Relaxed structures: SiGe

One point defect at a time was put into SiGe: Si vacancy (site 2 of 4); Si-on-Ge antisite (site 1 of 4); O interstitial. The perfect cell has 32 atoms. Its lattice was held, and the atoms relaxed.

A neutral Si vacancy (site 2 of 4) in SiGe (Pm), 32-atom cell, relaxed in PBE (GPAW):
31
Lattice="0 7.9352 0 -4.5796 3.9676 -6.4762 -9.1539 0 6.4725" pbc="T T T"
Ge -5.61 5.991 -5.67
Ge -5.61 9.879 -5.67
Ge -6.799 3.968 -4.826
Ge -3.417 5.967 -2.451
Ge -3.417 9.903 -2.451
Si -6.871 3.968 -2.381
Ge -10.333 5.98 -2.358
Si -6.869 7.935 -2.389
Ge -10.333 9.89 -2.358
Si -4.595 3.968 -1.641
Si -7.996 5.957 -1.629
Si -4.594 7.935 -1.599
Si -7.996 9.914 -1.629
Si -11.518 7.935 -1.489
Si -11.467 3.968 0.783
Si -4.615 3.968 0.757
Ge -8.106 6.03 0.798
Si -4.533 7.935 0.795
Ge -8.106 9.84 0.798
Ge -12.327 6.157 1.491
Ge -12.327 9.714 1.491
Ge -5.728 1.965 1.6
Ge -9.171 3.968 1.616
Ge -2.321 3.968 1.639
Ge -5.728 5.97 1.6
Ge -9.57 7.935 1.599
Si -9.163 3.968 4.093
Si -9.189 7.935 4.067
Si -10.273 1.984 4.855
Si -10.273 5.951 4.855
Si -6.903 7.935 4.865

A neutral Si-on-Ge antisite (site 1 of 4) in SiGe (Pm), 32-atom cell, relaxed in PBE (GPAW):
32
Lattice="0 7.9352 0 -4.5796 3.9676 -6.4762 -9.1539 0 6.4725" pbc="T T T"
Ge -6.896 3.968 -4.838
Ge -6.896 7.935 -4.838
Ge -3.433 1.984 -2.398
Si -6.858 3.974 -2.397
Ge -10.307 5.951 -2.407
Si -3.435 5.951 -2.395
Si -6.858 7.929 -2.397
Ge -10.296 9.919 -2.39
Si -4.586 3.999 -1.613
Si -7.987 5.951 -1.642
Si -4.586 7.903 -1.613
Si -7.969 9.919 -1.641
Ge -1.139 1.984 0.784
Si -11.448 3.974 0.781
Si -4.574 3.974 0.768
Ge -8.012 5.951 0.776
Ge -1.15 5.951 0.771
Si -11.448 7.928 0.781
Si -4.574 7.928 0.768
Ge -8.01 9.919 0.774
Ge -5.688 1.984 1.583
Ge -9.184 3.967 1.636
Ge -12.561 5.951 1.639
Ge -5.694 5.951 1.601
Ge -9.184 7.936 1.636
Ge -12.561 9.919 1.589
Si -9.165 3.973 4.078
Si -9.165 7.929 4.078
Si -10.266 1.984 4.835
Si -10.313 5.951 4.82
Si -6.901 0 4.879
Si -6.901 3.967 4.879

A neutral O interstitial in SiGe (Pm), 32-atom cell, relaxed in PBE (GPAW):
33
Lattice="0 7.9352 0 -4.5796 3.9676 -6.4762 -9.1539 0 6.4725" pbc="T T T"
O -7.29 8.276 -3.665
Ge -3.426 5.941 -2.454
Ge -3.432 9.893 -2.454
Si -6.902 3.931 -2.439
Ge -10.245 5.95 -2.403
Ge -10.244 9.898 -2.396
Si -6.9 7.952 -2.102
Si -4.65 3.948 -1.759
Si -7.956 5.891 -1.563
Si -4.579 7.913 -1.612
Si -7.982 9.961 -1.477
Si -4.658 3.94 0.569
Ge -1.091 6.005 0.635
Ge -1.115 1.879 0.71
Si -11.431 3.956 0.736
Si -11.416 7.922 0.723
Si -4.577 7.91 0.742
Ge -7.98 5.915 0.834
Ge -8.004 2.05 0.888
Ge -2.328 3.958 1.065
Ge -12.541 5.946 1.544
Ge -12.54 9.895 1.539
Ge -5.646 1.975 1.587
Ge -5.637 5.912 1.59
Ge -9.151 7.939 1.581
Ge -2.348 7.882 1.617
Ge -9.212 3.991 1.702
Si -9.114 7.947 3.989
Si -9.153 3.971 4.106
Si -10.241 5.997 4.731
Si -10.258 1.952 4.773
Si -6.872 3.958 4.838
Si -6.861 7.925 4.825
